Relaxed structures: AuInGa

In AuInGa, one In atom in 8 was replaced by Al, Zn or Pb. All runs used one cell of 24 atoms, in which the atoms and the lattice relaxed.

AuInGa (F-43m), relaxed in PBEsol (GPAW):
{"group": "F-43m", "cell": {"a": 6.336}, "sites": [["Au", "4a", 0, 0, 0], ["Ga", "4c", 0.25, 0.25, 0.25], ["In", "4d", 0.25, 0.25, 0.75]]}

Al substituting for In in AuInGa (F-43m), 1 in 8, relaxed in PBEsol (GPAW):
{"group": "F-43m", "cell": {"a": 12.597}, "sites": [["Al", "4d", 0.25, 0.25, 0.75], ["Au", "16e", 0.1251, 0.1251, 0.1251], ["Au", "16e", 0.1317, 0.1317, 0.6317], ["Ga", "4a", 0, 0, 0], ["Ga", "4b", 0, 0, 0.5], ["Ga", "24g", 0.001, 0.25, 0.75], ["In", "4c", 0.25, 0.25, 0.25], ["In", "24f", 0, 0, 0.2528]]}

Zn substituting for In in AuInGa (F-43m), 1 in 8, relaxed in PBEsol (GPAW):
{"group": "F-43m", "cell": {"a": 12.602}, "sites": [["Au", "16e", 0.1254, 0.1254, 0.1254], ["Au", "16e", 0.1297, 0.1297, 0.6297], ["Ga", "4a", 0, 0, 0], ["Ga", "4b", 0, 0, 0.5], ["Ga", "24g", 0.0033, 0.25, 0.75], ["In", "4c", 0.25, 0.25, 0.25], ["In", "24f", 0, 0, 0.2517], ["Zn", "4d", 0.25, 0.25, 0.75]]}

Pb substituting for In in AuInGa (F-43m), 1 in 8, relaxed in PBEsol (GPAW):
{"group": "F-43m", "cell": {"a": 12.721}, "sites": [["Au", "16e", 0.122, 0.122, 0.622], ["Au", "16e", 0.1248, 0.1248, 0.1248], ["Ga", "4a", 0, 0, 0], ["Ga", "4b", 0, 0, 0.5], ["Ga", "24g", 0.0032, 0.25, 0.25], ["In", "4c", 0.25, 0.25, 0.25], ["In", "24f", 0, 0, 0.2488], ["Pb", "4d", 0.25, 0.25, 0.75]]}
